Relaxed structures: Fe6Co

In Fe6Co at 1.5 GPa, every Fe atom was replaced by Mo or Ru. Each began in the structure of Fe6Co, and the atoms and the lattice relaxed at 1.5 GPa within its symmetry.

Mo6Co (R-3m), at 1.5 GPa, spin-polarized, relaxed in PBEsol:
{"group": "R-3m", "cell": {"a": 4.365, "c": 18.648}, "sites": [["Co", "3a", 0, 0, 0], ["Mo", "6c", 0, 0, 0.1442], ["Mo", "6c", 0, 0, 0.2865], ["Mo", "6c", 0, 0, 0.4256]]}

Ru6Co (R-3m), at 1.5 GPa, spin-polarized, relaxed in PBEsol:
{"group": "R-3m", "cell": {"a": 4.172, "c": 19.059}, "sites": [["Co", "3a", 0, 0, 0], ["Ru", "6c", 0, 0, 0.1311], ["Ru", "6c", 0, 0, 0.2686], ["Ru", "6c", 0, 0, 0.3994]]}
